Relaxed structures: C5H5ClIAs

Hydrostatic pressure was applied to C5H5ClIAs. The atoms and the lattice relaxed at each pressure.

C5H5ClIAs (P21/m), relaxed in PBEsol+D3(BJ) (VASP):
{"group": "P2_1/m", "cell": {"a": 7.395, "b": 6.298, "c": 8.367, "beta": 97.2}, "sites": [["As", "2e", 0.0815, 0.25, 0.9221], ["C", "2e", 0.1683, 0.25, 0.1417], ["C", "2e", 0.3062, 0.25, 0.8456], ["C", "2e", 0.3513, 0.25, 0.2034], ["C", "2e", 0.4722, 0.25, 0.9419], ["C", "2e", 0.4943, 0.25, 0.1099], ["Cl", "2e", 0.0099, 0.25, 0.2761], ["H", "2e", 0.1457, 0.75, 0.2832], ["H", "2e", 0.3031, 0.25, 0.7141], ["H", "2e", 0.3665, 0.75, 0.8273], ["H", "2e", 0.3826, 0.25, 0.3352], ["H", "2e", 0.404, 0.75, 0.1181], ["I", "2e", 0.3004, 0.75, 0.4474]]}

C5H5ClIAs (P21/m), relaxed in HSE06+D3(BJ) (our DFT code):
{"group": "P2_1/m", "cell": {"a": 7.4, "b": 6.577, "c": 8.805, "beta": 96.21}, "sites": [["As", "2e", 0.1037, 0.25, 0.9288], ["C", "2e", 0.1843, 0.25, 0.1354], ["C", "2e", 0.3293, 0.25, 0.8592], ["C", "2e", 0.3643, 0.25, 0.1958], ["C", "2e", 0.4904, 0.75, 0.8912], ["C", "2e", 0.4926, 0.25, 0.9504], ["Cl", "2e", 0.0224, 0.25, 0.2629], ["H", "2e", 0.1434, 0.75, 0.2978], ["H", "2e", 0.3307, 0.25, 0.7362], ["H", "2e", 0.3547, 0.75, 0.8315], ["H", "2e", 0.3831, 0.75, 0.1045], ["H", "2e", 0.3915, 0.25, 0.3192], ["I", "2e", 0.2947, 0.75, 0.4463]]}

C5H5ClIAs (P21/m), at 1 GPa, relaxed in r2SCAN+D3(BJ) (our DFT code):
{"group": "P2_1/m", "cell": {"a": 7.301, "b": 6.287, "c": 8.508, "beta": 96.43}, "sites": [["As", "2e", 0.105, 0.25, 0.9216], ["C", "2e", 0.1896, 0.25, 0.1355], ["C", "2e", 0.3329, 0.25, 0.8476], ["C", "2e", 0.3727, 0.25, 0.1971], ["C", "2e", 0.4811, 0.75, 0.8942], ["C", "2e", 0.4994, 0.25, 0.9415], ["Cl", "2e", 0.0266, 0.25, 0.2689], ["H", "2e", 0.1333, 0.75, 0.2995], ["H", "2e", 0.3324, 0.25, 0.7199], ["H", "2e", 0.3429, 0.75, 0.8331], ["H", "2e", 0.3752, 0.75, 0.116], ["H", "2e", 0.4011, 0.25, 0.3248], ["I", "2e", 0.2905, 0.75, 0.453]]}

C5H5ClIAs (P21/m), at 1 GPa, relaxed in rVV10 (our DFT code):
{"group": "P2_1/m", "cell": {"a": 7.313, "b": 6.26, "c": 8.475, "beta": 96.17}, "sites": [["As", "2e", 0.1021, 0.25, 0.9196], ["C", "2e", 0.1882, 0.25, 0.1372], ["C", "2e", 0.3335, 0.25, 0.8446], ["C", "2e", 0.3719, 0.25, 0.1982], ["C", "2e", 0.4811, 0.75, 0.8944], ["C", "2e", 0.4999, 0.25, 0.9397], ["Cl", "2e", 0.0243, 0.25, 0.2734], ["H", "2e", 0.1337, 0.75, 0.3029], ["H", "2e", 0.3334, 0.25, 0.7157], ["H", "2e", 0.3424, 0.75, 0.8331], ["H", "2e", 0.3738, 0.75, 0.1183], ["H", "2e", 0.4006, 0.25, 0.3272], ["I", "2e", 0.2944, 0.75, 0.4567]]}

C5H5ClIAs (P21/m), at 1 GPa, relaxed in HSE06+D3(BJ) (our DFT code):
{"group": "P2_1/m", "cell": {"a": 7.259, "b": 6.262, "c": 8.464, "beta": 96.25}, "sites": [["As", "2e", 0.1039, 0.25, 0.9209], ["C", "2e", 0.1884, 0.25, 0.135], ["C", "2e", 0.3322, 0.25, 0.8463], ["C", "2e", 0.3721, 0.25, 0.1962], ["C", "2e", 0.4812, 0.75, 0.8954], ["C", "2e", 0.4993, 0.25, 0.94], ["Cl", "2e", 0.0258, 0.25, 0.2693], ["H", "2e", 0.1355, 0.75, 0.3011], ["H", "2e", 0.332, 0.25, 0.7181], ["H", "2e", 0.3424, 0.75, 0.8344], ["H", "2e", 0.3747, 0.75, 0.1178], ["H", "2e", 0.4003, 0.25, 0.3245], ["I", "2e", 0.2917, 0.75, 0.4552]]}

C5H5ClIAs (P21/m), at 2 GPa, relaxed in r2SCAN+D3(BJ) (our DFT code):
{"group": "P2_1/m", "cell": {"a": 7.211, "b": 6.107, "c": 8.318, "beta": 96.53}, "sites": [["As", "2e", 0.1038, 0.25, 0.9176], ["C", "2e", 0.1901, 0.25, 0.136], ["C", "2e", 0.3337, 0.25, 0.8411], ["C", "2e", 0.3755, 0.25, 0.1984], ["C", "2e", 0.4771, 0.75, 0.895], ["C", "2e", 0.4976, 0.75, 0.0629], ["Cl", "2e", 0.0267, 0.25, 0.273], ["H", "2e", 0.1296, 0.75, 0.2987], ["H", "2e", 0.3325, 0.25, 0.7105], ["H", "2e", 0.337, 0.75, 0.833], ["H", "2e", 0.3709, 0.75, 0.1216], ["H", "2e", 0.4041, 0.25, 0.329], ["I", "2e", 0.2898, 0.75, 0.4563]]}

C5H5ClIAs (P21/m), at 2 GPa, relaxed in rVV10 (our DFT code):
{"group": "P2_1/m", "cell": {"a": 7.228, "b": 6.097, "c": 8.322, "beta": 96.15}, "sites": [["As", "2e", 0.1024, 0.25, 0.9159], ["C", "2e", 0.1904, 0.25, 0.1369], ["C", "2e", 0.3358, 0.25, 0.8386], ["C", "2e", 0.3762, 0.25, 0.1982], ["C", "2e", 0.4755, 0.75, 0.8963], ["C", "2e", 0.4957, 0.75, 0.0651], ["Cl", "2e", 0.0259, 0.25, 0.2763], ["H", "2e", 0.1297, 0.75, 0.3045], ["H", "2e", 0.335, 0.75, 0.8345], ["H", "2e", 0.3351, 0.25, 0.7072], ["H", "2e", 0.3681, 0.75, 0.1243], ["H", "2e", 0.405, 0.25, 0.3295], ["I", "2e", 0.2933, 0.75, 0.4607]]}

C5H5ClIAs (P21/m), at 2 GPa, relaxed in HSE06+D3(BJ) (our DFT code):
{"group": "P2_1/m", "cell": {"a": 7.174, "b": 6.073, "c": 8.275, "beta": 96.23}, "sites": [["As", "2e", 0.1025, 0.25, 0.9173], ["C", "2e", 0.1885, 0.25, 0.1358], ["C", "2e", 0.3327, 0.25, 0.8399], ["C", "2e", 0.3743, 0.25, 0.1977], ["C", "2e", 0.4777, 0.75, 0.8964], ["C", "2e", 0.4983, 0.75, 0.0647], ["Cl", "2e", 0.0249, 0.25, 0.2732], ["H", "2e", 0.1335, 0.75, 0.3004], ["H", "2e", 0.3319, 0.25, 0.7088], ["H", "2e", 0.3371, 0.75, 0.8347], ["H", "2e", 0.3711, 0.75, 0.1241], ["H", "2e", 0.4028, 0.25, 0.3288], ["I", "2e", 0.292, 0.75, 0.4582]]}

C5H5ClIAs (P21/m), at 3 GPa, relaxed in r2SCAN+D3(BJ) (our DFT code):
{"group": "P2_1/m", "cell": {"a": 7.141, "b": 5.976, "c": 8.188, "beta": 96.53}, "sites": [["As", "2e", 0.103, 0.25, 0.915], ["C", "2e", 0.1903, 0.25, 0.1365], ["C", "2e", 0.3344, 0.25, 0.8366], ["C", "2e", 0.3774, 0.25, 0.1995], ["C", "2e", 0.4741, 0.75, 0.8955], ["C", "2e", 0.4953, 0.75, 0.0659], ["Cl", "2e", 0.0262, 0.25, 0.2759], ["H", "2e", 0.1272, 0.75, 0.2978], ["H", "2e", 0.3326, 0.75, 0.8329], ["H", "2e", 0.3328, 0.25, 0.704], ["H", "2e", 0.3676, 0.75, 0.1256], ["H", "2e", 0.406, 0.25, 0.3321], ["I", "2e", 0.2898, 0.75, 0.458]]}

C5H5ClIAs (P21/m), at 3 GPa, relaxed in PBEsol+D3(BJ) (VASP):
{"group": "P2_1/m", "cell": {"a": 7.098, "b": 5.762, "c": 7.949, "beta": 96.74}, "sites": [["As", "2e", 0.0882, 0.25, 0.9136], ["C", "2e", 0.177, 0.25, 0.1433], ["C", "2e", 0.3213, 0.25, 0.8316], ["C", "2e", 0.3664, 0.25, 0.2072], ["C", "2e", 0.4845, 0.75, 0.891], ["C", "2e", 0.4928, 0.25, 0.9328], ["Cl", "2e", 0.013, 0.25, 0.2856], ["H", "2e", 0.1325, 0.75, 0.2851], ["H", "2e", 0.3188, 0.25, 0.6933], ["H", "2e", 0.3399, 0.75, 0.826], ["H", "2e", 0.3776, 0.75, 0.1299], ["H", "2e", 0.3962, 0.25, 0.3457], ["I", "2e", 0.2979, 0.75, 0.4563]]}

C5H5ClIAs (P21/m), at 3 GPa, relaxed in HSE06+D3(BJ) (our DFT code):
{"group": "P2_1/m", "cell": {"a": 7.104, "b": 5.937, "c": 8.149, "beta": 96.23}, "sites": [["As", "2e", 0.1017, 0.25, 0.9151], ["C", "2e", 0.1889, 0.25, 0.1366], ["C", "2e", 0.3333, 0.25, 0.8358], ["C", "2e", 0.3765, 0.25, 0.1989], ["C", "2e", 0.4745, 0.75, 0.8969], ["C", "2e", 0.4959, 0.75, 0.0676], ["Cl", "2e", 0.0247, 0.25, 0.2765], ["H", "2e", 0.1313, 0.75, 0.2998], ["H", "2e", 0.332, 0.25, 0.7026], ["H", "2e", 0.3324, 0.75, 0.8346], ["H", "2e", 0.3677, 0.75, 0.128], ["H", "2e", 0.405, 0.25, 0.332], ["I", "2e", 0.2921, 0.75, 0.4599]]}
